Relaxed structures: Ti3Al

In Ti3Al, one Ti atom in 18 was replaced by As, Y or Ir. All runs used one cell of 24 atoms, in which the atoms and the lattice relaxed.

As substituting for Ti in Ti3Al (P63/mmc), 1 in 18, relaxed in r2SCAN (our DFT code):
24
Lattice="-2.9199 4.8825 -4.617 5.8391 0 -4.6165 -2.9199 -4.8825 -4.617" pbc="T T T"
Ti -1.522 -0.838 -10.38
Ti 1.521 -0.838 -10.396
Ti 0 1.529 -10.388
Ti 1.412 -4.067 -8.112
Al 2.805 -1.653 -8.074
Ti -0.054 -1.595 -8.06
Al -2.92 -1.547 -8.08
Ti -4.325 1.005 -8.092
Ti -1.515 1.005 -8.067
Al 0.114 3.229 -8.085
Ti 2.973 3.287 -8.099
Ti 1.507 0.815 -8.047
Al -0.02 -3.3 -5.87
Ti -2.952 -3.241 -5.8
Ti 4.335 -0.943 -5.809
Al 2.919 1.608 -5.771
Ti -1.453 3.994 -5.822
Ti -1.467 -0.889 -5.72
Ti 1.504 -0.943 -5.733
Al -2.9 1.582 -5.673
Ti 0.032 1.641 -5.743
As 0 -1.508 -3.463
Ti 1.453 0.834 -3.483
Ti -1.453 0.834 -3.443

As substituting for Ti in Ti3Al (P63/mmc), 1 in 18, relaxed in PBEsol (our DFT code):
24
Lattice="-2.8819 4.8513 -4.5897 5.7691 0 -4.5929 -2.8819 -4.8513 -4.5897" pbc="T T T"
Ti -1.491 -0.824 -10.323
Ti 1.499 -0.824 -10.335
Ti 0.004 1.525 -10.329
Ti 1.408 -4.048 -8.062
Ti 2.939 3.262 -8.05
Ti -0.049 -1.59 -8.018
Al 2.787 -1.639 -8.03
Al -2.881 -1.541 -8.033
Ti 1.481 0.804 -8.007
Ti -4.275 0.98 -8.046
Ti -1.486 0.98 -8.019
Al 0.103 3.212 -8.038
Al -0.016 -3.275 -5.831
Ti -2.915 -3.217 -5.765
Ti 4.29 -0.921 -5.772
Ti -1.443 3.982 -5.786
Ti -1.436 -0.869 -5.69
Ti 1.482 -0.921 -5.707
Ti 0.036 1.635 -5.711
Al 2.886 1.596 -5.739
Al -2.863 1.576 -5.645
Ti 1.43 0.818 -3.465
As 0.001 -1.517 -3.443
Ti -1.427 0.818 -3.421

As substituting for Ti in Ti3Al (P63/mmc), 1 in 18, relaxed in BEEF-vdW (VASP):
24
Lattice="-2.9143 4.8941 -4.6331 5.8326 0 -4.6356 -2.9143 -4.8941 -4.6331" pbc="T T T"
Ti -1.508 -0.836 -10.419
Ti 1.514 -0.836 -10.433
Ti 0.003 1.54 -10.426
Ti 1.421 -4.079 -8.141
Al 2.813 -1.653 -8.107
Al -2.913 -1.557 -8.109
Ti -0.052 -1.6 -8.091
Ti 1.499 0.815 -8.079
Ti -4.322 0.988 -8.122
Ti -1.504 0.988 -8.095
Al 0.107 3.241 -8.113
Ti 2.972 3.294 -8.128
Al -0.016 -3.306 -5.887
Ti -2.944 -3.25 -5.819
Ti 1.502 -0.932 -5.761
Ti 4.332 -0.932 -5.826
Ti 0.032 1.644 -5.765
Al 2.917 1.613 -5.793
Ti -1.453 4.015 -5.838
Ti -1.459 -0.879 -5.746
Al -2.896 1.588 -5.697
As 0.001 -1.523 -3.475
Ti -1.451 0.83 -3.452
Ti 1.453 0.83 -3.499

As substituting for Ti in Ti3Al (P63/mmc), 1 in 18, relaxed in r2SCAN+SOC (our DFT code):
24
Lattice="-2.9198 4.8827 -4.6198 5.8369 0 -4.6179 -2.9198 -4.8827 -4.6198" pbc="T T T"
Ti -1.523 -0.836 -10.385
Ti 1.519 -0.836 -10.401
Ti -0.002 1.53 -10.393
Ti 1.41 -4.069 -8.114
Al 2.804 -1.653 -8.077
Al -2.92 -1.55 -8.084
Ti -0.053 -1.595 -8.065
Ti 1.506 0.813 -8.052
Ti -4.326 1.002 -8.096
Ti -1.515 1.002 -8.072
Al 0.112 3.23 -8.089
Ti 2.968 3.287 -8.101
Al -0.021 -3.299 -5.872
Ti -2.954 -3.242 -5.8
Ti 4.334 -0.941 -5.811
Al 2.918 1.608 -5.773
Ti -1.454 3.997 -5.824
Ti -1.468 -0.886 -5.724
Ti 1.502 -0.941 -5.736
Al -2.9 1.583 -5.676
Ti 0.033 1.64 -5.749
As -0.001 -1.511 -3.464
Ti 1.45 0.833 -3.483
Ti -1.451 0.833 -3.445

Y substituting for Ti in Ti3Al (P63/mmc), 1 in 18, relaxed in r2SCAN (our DFT code):
24
Lattice="-2.9 5.0257 -4.6786 5.8059 0 -4.6822 -2.9 -5.0257 -4.6786" pbc="T T T"
Ti -1.453 -0.873 -10.515
Ti 1.462 -0.873 -10.544
Ti 0.004 1.736 -10.53
Ti 1.441 -4.163 -8.196
Al -2.899 -1.699 -8.188
Ti 0.004 -1.707 -8.169
Al 2.842 -1.676 -8.207
Ti -4.338 0.782 -8.179
Ti -1.459 0.782 -8.198
Ti 1.468 0.863 -8.185
Al 0.067 3.349 -8.173
Ti 2.905 3.319 -8.212
Al 0.017 -3.396 -5.912
Ti -2.869 -3.333 -5.855
Ti -1.538 -0.824 -5.901
Ti 1.534 -0.802 -5.906
Al 2.904 1.703 -5.851
Ti 4.275 -0.802 -5.795
Al -2.914 1.63 -5.786
Ti -0.028 1.692 -5.844
Ti -1.359 4.202 -5.797
Y 0.001 -1.701 -3.51
Ti -1.525 0.895 -3.488
Ti 1.528 0.895 -3.532

Y substituting for Ti in Ti3Al (P63/mmc), 1 in 18, relaxed in PBEsol (our DFT code):
24
Lattice="-2.8671 4.9732 -4.653 5.7436 0 -4.6588 -2.8671 -4.9732 -4.653" pbc="T T T"
Ti -1.434 -0.856 -10.459
Ti 1.448 -0.856 -10.489
Ti 0.007 1.712 -10.474
Ti 1.432 -4.124 -8.154
Al 2.812 -1.66 -8.166
Ti 2.88 3.29 -8.158
Al -2.865 -1.681 -8.144
Ti 0.001 -1.683 -8.136
Ti -4.294 0.772 -8.14
Ti -1.436 0.772 -8.149
Ti 1.449 0.85 -8.14
Al 0.069 3.313 -8.128
Al 0.017 -3.353 -5.886
Ti -1.51 -0.816 -5.87
Ti 1.513 -0.797 -5.88
Ti -2.84 -3.298 -5.822
Ti 4.236 -0.797 -5.761
Ti -0.022 1.675 -5.813
Al 2.874 1.684 -5.821
Ti -1.352 4.158 -5.766
Al -2.879 1.62 -5.749
Y 0.002 -1.689 -3.491
Ti -1.497 0.882 -3.465
Ti 1.502 0.882 -3.517

Y substituting for Ti in Ti3Al (P63/mmc), 1 in 18, relaxed in BEEF-vdW (VASP):
24
Lattice="-2.8972 5.0245 -4.6958 5.8024 0 -4.7007 -2.8972 -5.0245 -4.6958" pbc="T T T"
Ti -1.45 -0.868 -10.555
Ti 1.462 -0.868 -10.583
Ti 0.006 1.73 -10.569
Ti 1.446 -4.163 -8.227
Al -2.895 -1.7 -8.219
Ti 0.002 -1.702 -8.208
Al 2.841 -1.676 -8.239
Ti -4.339 0.774 -8.212
Ti -1.451 0.774 -8.226
Ti 1.463 0.862 -8.216
Al 0.068 3.348 -8.203
Ti 2.907 3.322 -8.235
Al 0.018 -3.389 -5.937
Ti -2.868 -3.333 -5.876
Ti -1.53 -0.823 -5.924
Ti 1.529 -0.802 -5.934
Ti -0.025 1.692 -5.866
Al 2.903 1.702 -5.873
Ti 4.278 -0.802 -5.812
Al -2.911 1.636 -5.805
Ti -1.363 4.201 -5.818
Y 0.002 -1.703 -3.523
Ti -1.518 0.894 -3.498
Ti 1.522 0.894 -3.548

Y substituting for Ti in Ti3Al (P63/mmc), 1 in 18, relaxed in r2SCAN+SOC (our DFT code):
24
Lattice="-2.9012 5.0281 -4.6778 5.807 0 -4.6806 -2.9012 -5.0281 -4.6778" pbc="T T T"
Ti -1.455 -0.875 -10.515
Ti 1.461 -0.875 -10.539
Ti 0.003 1.736 -10.527
Ti 1.44 -4.165 -8.194
Al -2.9 -1.7 -8.187
Ti 0.003 -1.707 -8.165
Al 2.842 -1.678 -8.205
Ti -4.341 0.781 -8.177
Ti -1.459 0.781 -8.197
Ti 1.468 0.863 -8.183
Ti 2.905 3.321 -8.211
Al 0.067 3.35 -8.172
Al 0.016 -3.397 -5.909
Ti -2.871 -3.336 -5.853
Ti -1.54 -0.825 -5.902
Ti 1.534 -0.802 -5.905
Ti 4.276 -0.802 -5.794
Al -2.915 1.631 -5.787
Ti -0.028 1.692 -5.843
Al 2.905 1.704 -5.849
Ti -1.359 4.203 -5.794
Y 0.001 -1.699 -3.509
Ti -1.526 0.897 -3.49
Ti 1.528 0.897 -3.529

Y substituting for Ti in Ti3Al (P63/mmc), 1 in 18, relaxed in HSE06 (our DFT code):
24
Lattice="-2.8953 5.0336 -4.6551 5.7876 0 -4.6532 -2.8953 -5.0336 -4.6551" pbc="T T T"
Ti -1.461 -0.878 -10.465
Ti 1.457 -0.878 -10.48
Ti -0.002 1.745 -10.473
Ti 1.425 -4.172 -8.152
Al 2.83 -1.68 -8.156
Ti -1.469 0.774 -8.161
Ti 2.889 3.312 -8.177
Al -2.896 -1.701 -8.146
Ti 0.002 -1.722 -8.113
Ti -4.323 0.774 -8.131
Ti 1.466 0.861 -8.138
Al 0.061 3.354 -8.133
Al 0.011 -3.406 -5.867
Ti -1.542 -0.824 -5.873
Ti 1.53 -0.799 -5.87
Ti -2.867 -3.326 -5.818
Ti 4.256 -0.799 -5.765
Al -2.908 1.628 -5.77
Ti -0.03 1.707 -5.819
Al 2.893 1.707 -5.817
Ti -1.355 4.209 -5.764
Y -0.001 -1.7 -3.491
Ti -1.521 0.907 -3.481
Ti 1.519 0.907 -3.501

Ir substituting for Ti in Ti3Al (P63/mmc), 1 in 18, relaxed in r2SCAN (our DFT code):
24
Lattice="-2.9225 4.8599 -4.5984 5.842 0 -4.5968 -2.9225 -4.8599 -4.5984" pbc="T T T"
Ti 1.526 -0.843 -10.354
Ti -1.53 -0.843 -10.337
Ti -0.002 1.546 -10.345
Ti 1.42 -4.021 -8.057
Al 2.898 -1.642 -8.052
Ti -4.331 0.97 -8.059
Ti 2.936 3.267 -8.053
Al -2.923 -1.576 -8.047
Ti -0.018 -1.593 -8.039
Ti 1.498 0.839 -8.035
Ti -1.515 0.97 -8.035
Al 0.02 3.218 -8.04
Ti -2.978 -3.282 -5.786
Al -0.013 -3.249 -5.761
Ti 4.332 -0.928 -5.772
Ti -1.424 3.953 -5.765
Ti -1.5 -0.906 -5.73
Ti 1.508 -0.928 -5.721
Al -2.911 1.611 -5.735
Ti 0.054 1.578 -5.71
Al 2.92 1.591 -5.747
Ti -1.492 0.823 -3.453
Ir -0.001 -1.379 -3.448
Ti 1.49 0.823 -3.444

Ir substituting for Ti in Ti3Al (P63/mmc), 1 in 18, relaxed in PBEsol (our DFT code):
24
Lattice="-2.8911 4.8217 -4.5759 5.7744 0 -4.5712 -2.8911 -4.8217 -4.5759" pbc="T T T"
Ti -1.507 -0.838 -10.285
Ti 1.495 -0.838 -10.299
Ti -0.006 1.54 -10.292
Ti 1.401 -3.995 -8.012
Al -2.893 -1.569 -8.007
Ti -0.014 -1.575 -7.994
Al 2.873 -1.627 -8.011
Ti 1.478 0.827 -7.996
Ti -4.287 0.946 -8.015
Ti -1.499 0.946 -7.998
Al 0.006 3.195 -7.998
Ti 2.894 3.247 -8.014
Ti -2.941 -3.261 -5.748
Al -0.016 -3.221 -5.727
Ti -1.485 -0.889 -5.707
Ti 1.491 -0.909 -5.695
Ti 4.28 -0.909 -5.738
Al -2.878 1.601 -5.71
Ti 0.046 1.561 -5.689
Al 2.885 1.585 -5.716
Ti -1.41 3.933 -5.73
Ir -0.002 -1.387 -3.431
Ti -1.467 0.818 -3.435
Ti 1.463 0.818 -3.426

Ir substituting for Ti in Ti3Al (P63/mmc), 1 in 18, relaxed in BEEF-vdW (VASP):
24
Lattice="-2.9137 4.8808 -4.6187 5.8205 0 -4.6145 -2.9137 -4.8808 -4.6187" pbc="T T T"
Ti -1.518 -0.843 -10.383
Ti 1.508 -0.843 -10.395
Ti -0.005 1.566 -10.389
Ti 1.413 -4.045 -8.089
Al -2.915 -1.589 -8.082
Ti -0.018 -1.602 -8.07
Al 2.894 -1.648 -8.084
Ti 1.491 0.835 -8.07
Ti -4.327 0.945 -8.091
Ti -1.504 0.945 -8.072
Al 0.009 3.233 -8.075
Ti 2.921 3.278 -8.09
Ti -2.962 -3.286 -5.801
Al -0.016 -3.261 -5.781
Ti -1.494 -0.893 -5.761
Ti 1.5 -0.914 -5.751
Ti 4.317 -0.914 -5.79
Al -2.901 1.619 -5.763
Al 2.908 1.605 -5.77
Ti -1.424 3.987 -5.784
Ti 0.045 1.594 -5.744
Ir -0.002 -1.425 -3.463
Ti -1.478 0.828 -3.466
Ti 1.475 0.828 -3.46

Ir substituting for Ti in Ti3Al (P63/mmc), 1 in 18, relaxed in r2SCAN+SOC (our DFT code):
24
Lattice="-2.9225 4.8587 -4.5984 5.8441 0 -4.598 -2.9225 -4.8587 -4.5984" pbc="T T T"
Ti 1.527 -0.844 -10.354
Ti -1.529 -0.844 -10.338
Ti -0.001 1.543 -10.346
Ti 1.422 -4.019 -8.057
Al 2.9 -1.64 -8.052
Ti -4.33 0.971 -8.06
Ti 2.938 3.268 -8.055
Al -2.923 -1.575 -8.047
Ti -0.017 -1.591 -8.039
Ti 1.499 0.84 -8.037
Ti -1.515 0.971 -8.035
Al 0.021 3.219 -8.042
Ti -2.978 -3.282 -5.786
Al -0.012 -3.248 -5.761
Ti 4.335 -0.926 -5.774
Ti -1.424 3.951 -5.768
Ti -1.498 -0.908 -5.728
Ti 1.509 -0.926 -5.722
Al -2.911 1.611 -5.734
Ti 0.055 1.576 -5.71
Al 2.922 1.59 -5.748
Ti -1.491 0.824 -3.454
Ir 0 -1.385 -3.449
Ti 1.491 0.824 -3.444

Ir substituting for Ti in Ti3Al (P63/mmc), 1 in 18, relaxed in HSE06 (our DFT code):
24
Lattice="-2.9182 4.8518 -4.5687 5.8476 0 -4.5761 -2.9182 -4.8518 -4.5687" pbc="T T T"
Ti -1.535 -0.833 -10.278
Ti 1.552 -0.833 -10.293
Ti 0.008 1.517 -10.285
Ti 1.433 -4.002 -8.019
Al -2.915 -1.567 -7.997
Ti -0.014 -1.604 -7.99
Al 2.903 -1.646 -7.999
Ti 1.502 0.85 -7.983
Ti -4.341 0.973 -8.016
Ti -1.49 0.973 -7.979
Al 0.032 3.206 -8.003
Ti 2.949 3.248 -8.011
Ti -2.972 -3.278 -5.763
Al 0.004 -3.246 -5.718
Ti -1.489 -0.914 -5.681
Ti 1.508 -0.924 -5.694
Ti 4.345 -0.924 -5.739
Al -2.916 1.606 -5.708
Ti 0.059 1.574 -5.663
Al 2.927 1.59 -5.716
Ti -1.424 3.937 -5.744
Ir 0.003 -1.351 -3.428
Ti -1.505 0.824 -3.435
Ti 1.511 0.824 -3.422
